Relaxed structures: GeSi5C5Sn

In GeSi5C5Sn, every Ge atom was replaced by Hf, Pt or Pb. Each began in the structure of GeSi5C5Sn, and the atoms and the lattice relaxed within its symmetry.

HfSi5C5Sn (P3m1), relaxed in PBEsol (VASP):
{"group": "P3m1", "cell": {"a": 3.15, "c": 18.003}, "sites": [["C", "1a", 0, 0, 0.3963], ["C", "1a", 0, 0, 0.8492], ["C", "1b", "1/3", "2/3", 0.6741], ["C", "1c", "2/3", "1/3", 0.257], ["C", "1c", "2/3", "1/3", 0.5363], ["Hf", "1b", "1/3", "2/3", 0.0637], ["Si", "1a", 0, 0, 0.501], ["Si", "1a", 0, 0, 0.9498], ["Si", "1b", "1/3", "2/3", 0.2212], ["Si", "1c", "2/3", "1/3", 0.3615], ["Si", "1c", "2/3", "1/3", 0.6407], ["Sn", "1b", "1/3", "2/3", 0.7954]]}

PbSi5C5Sn (P3m1), unstable to distortion according to a learned potential, relaxed in PBEsol (VASP):
{"group": "P3m1", "cell": {"a": 3.163, "c": 19.186}, "sites": [["C", "1a", 0, 0, 0.4033], ["C", "1a", 0, 0, 0.8284], ["C", "1b", "1/3", "2/3", 0.6636], ["C", "1c", "2/3", "1/3", 0.2728], ["C", "1c", "2/3", "1/3", 0.5345], ["Pb", "1b", "1/3", "2/3", 0.0954], ["Si", "1a", 0, 0, 0.5018], ["Si", "1a", 0, 0, 0.9234], ["Si", "1b", "1/3", "2/3", 0.2409], ["Si", "1c", "2/3", "1/3", 0.3712], ["Si", "1c", "2/3", "1/3", 0.6328], ["Sn", "1b", "1/3", "2/3", 0.778]]}

PbSi5C5Sn (P3m1), held on the lattice of GeSi5C5Sn, relaxed in PBEsol (VASP):
{"group": "P3m1", "cell": {"a": 3.226, "c": 16.699}, "sites": [["C", "1a", 0, 0, 0.3908], ["C", "1a", 0, 0, 0.8471], ["C", "1b", "1/3", "2/3", 0.6711], ["C", "1c", "2/3", "1/3", 0.2501], ["C", "1c", "2/3", "1/3", 0.532], ["Pb", "1b", "1/3", "2/3", 0.0733], ["Si", "1a", 0, 0, 0.5012], ["Si", "1a", 0, 0, 0.9533], ["Si", "1b", "1/3", "2/3", 0.2268], ["Si", "1c", "2/3", "1/3", 0.3619], ["Si", "1c", "2/3", "1/3", 0.6416], ["Sn", "1b", "1/3", "2/3", 0.7972]]}
